Relaxed structures: Ta2O5

Biaxial strain was applied to Ta2O5 in the (100) plane. Positive strain is tensile. The atoms and the rest of the lattice relaxed, so that the only stress is the imposed one.

Ta2O5 (Cmmm), relaxed in optB88-vdW (CP2K):
{"group": "Cmmm", "cell": {"a": 3.842, "b": 13.047, "c": 3.854}, "sites": [["O", "2a", 0, 0, 0], ["O", "4i", 0, 0.3152, 0], ["O", "4j", 0, 0.1495, 0.5], ["Ta", "4i", 0, 0.1456, 0]]}

Ta2O5 (Cmmm), -1% biaxial strain in the (100) plane, relaxed in PBEsol (VASP):
{"group": "Cmmm", "cell": {"a": 3.872, "b": 12.888, "c": 3.827}, "sites": [["O", "2a", 0, 0, 0], ["O", "4i", 0, 0.3163, 0], ["O", "4j", 0, 0.1523, 0.5], ["Ta", "4i", 0, 0.1472, 0]]}

Ta2O5 (Cmmm), -1% biaxial strain in the (100) plane, relaxed in optB88-vdW (CP2K):
{"group": "Cmmm", "cell": {"a": 3.868, "b": 12.92, "c": 3.815}, "sites": [["O", "2a", 0, 0, 0], ["O", "4i", 0, 0.3166, 0], ["O", "4j", 0, 0.1527, 0.5], ["Ta", "4i", 0, 0.1465, 0]]}

Ta2O5 (Cmmm), +1% biaxial strain in the (100) plane, relaxed in PBEsol (VASP):
{"group": "Cmmm", "cell": {"a": 3.819, "b": 13.148, "c": 3.905}, "sites": [["O", "2a", 0, 0, 0], ["O", "4i", 0, 0.3137, 0], ["O", "4j", 0, 0.1475, 0.5], ["Ta", "4i", 0, 0.1452, 0]]}

Ta2O5 (Cmmm), +1% biaxial strain in the (100) plane, relaxed in optB88-vdW (CP2K):
{"group": "Cmmm", "cell": {"a": 3.818, "b": 13.181, "c": 3.892}, "sites": [["O", "2a", 0, 0, 0], ["O", "4i", 0, 0.3145, 0], ["O", "4j", 0, 0.1484, 0.5], ["Ta", "4i", 0, 0.1447, 0]]}

Ta2O5 (Cmmm), +2% biaxial strain in the (100) plane, relaxed in PBEsol (VASP):
{"group": "Cmmm", "cell": {"a": 3.793, "b": 13.278, "c": 3.943}, "sites": [["O", "2a", 0, 0, 0], ["O", "4i", 0, 0.3128, 0], ["O", "4j", 0, 0.1459, 0.5], ["Ta", "4i", 0, 0.1443, 0]]}

Ta2O5 (Cmmm), +2% biaxial strain in the (100) plane, relaxed in optB88-vdW (CP2K):
{"group": "Cmmm", "cell": {"a": 3.791, "b": 13.312, "c": 3.931}, "sites": [["O", "2a", 0, 0, 0], ["O", "4i", 0, 0.3137, 0], ["O", "4j", 0, 0.1459, 0.5], ["Ta", "4i", 0, 0.1436, 0]]}

Ta2O5 (Cmmm), +2% biaxial strain in the (100) plane, other dimensions held, relaxed in PBEsol (VASP):
{"group": "Cmmm", "cell": {"a": 3.844, "b": 13.278, "c": 3.943}, "sites": [["O", "2a", 0, 0, 0], ["O", "4i", 0, 0.3135, 0], ["O", "4j", 0, 0.1468, 0.5], ["Ta", "4i", 0, 0.1449, 0]]}

Ta2O5 (Cmmm), +2% biaxial strain in the (100) plane, other dimensions held, relaxed in optB88-vdW (CP2K):
{"group": "Cmmm", "cell": {"a": 3.841, "b": 13.312, "c": 3.931}, "sites": [["O", "2a", 0, 0, 0], ["O", "4i", 0, 0.3143, 0], ["O", "4j", 0, 0.1471, 0.5], ["Ta", "4i", 0, 0.1443, 0]]}
